Triclinic MgHgZn2TeSe3 from first principles

This crystal was modelled from MgHgZn2Te4 (I-4; itself made from HgTe by substitution) by replacing 75% of the Te by Se in an ordered pattern.

HSE06: hybrid DFT (our DFT code), gave the structure
r2SCAN: meta-GGA DFT (our DFT code), relaxed for itself

Computing times, on virtual CPUs of a shared Intel Xeon server
Method | k-points | One run
HSE06 (our DFT code) | 3×3×3 | 2.6 min on 1 CPU
r2SCAN (our DFT code) | 6×6×6 | 2.2 min on 4 CPUs
GLLB-SC (GPAW) | 6×6×6 | not given
One run is the wall time to compute the 8-atom cell from scratch, at fixed geometry with those k-points, plus any analysis of its bands, orbitals and charges, which differs between methods. Semilocal runs correct the energies, forces and stresses of HSE06 (our DFT code) for a coarse k-mesh, and a single run's time leaves them out.

Spin-orbit coupling is left out of the properties listed below, though the crystal holds Hg and Te. The HSE06 k-mesh is coarse, which can put its gap about 0.05 eV off.

data_MgHgZn2TeSe3
_symmetry_space_group_name_H-M 'P1'
_symmetry_Int_Tables_number 1
_cell_length_a 6.013
_cell_length_b 6.019
_cell_length_c 7.285
_cell_angle_alpha 65.95
_cell_angle_beta 65.65
_cell_angle_gamma 89.96
loop_
_atom_site_label
_atom_site_fract_x
_atom_site_fract_y
_atom_site_fract_z
Mg1 0.2256 0.7562 0.5134
Zn1 0.0188 0.018 0.9856
Zn2 0.7558 0.2327 0.5071
Se1 0.3747 0.8977 0.743
Se2 0.8839 0.3555 0.743
Se3 0.1025 0.1156 0.2531
Te1 0.6443 0.6308 0.2563
Hg1 0.4944 0.4934 0.9986

Property | Method and value
Band gap (eV) | HSE06 gives 1.71, r2SCAN gives 1.26
Formation energy (eV/atom) | HSE06 gives −0.793, r2SCAN gives −0.769
Volume per atom (Å³) | HSE06 gives 26.86, r2SCAN gives 26.63
Bulk modulus (GPa) | HSE06 gives 52, r2SCAN gives 53

In HSE06 the gap is direct. vdW-DF2 typically makes a semiconductor's gap 1.0 eV too narrow. VdW-DF2 in the program VASP disagrees on the band gap, giving 0.63 eV. PBEsol in our DFT code disagrees on the band gap, giving 0.76 eV.

At 0 K, PBEsol in our DFT code finds no imaginary vibration at the zone centre. Its HSE06 energy of mixing from MgHgZn2Te4 and MgHgZn2Se4 in the I-4 structure is +10 meV/atom.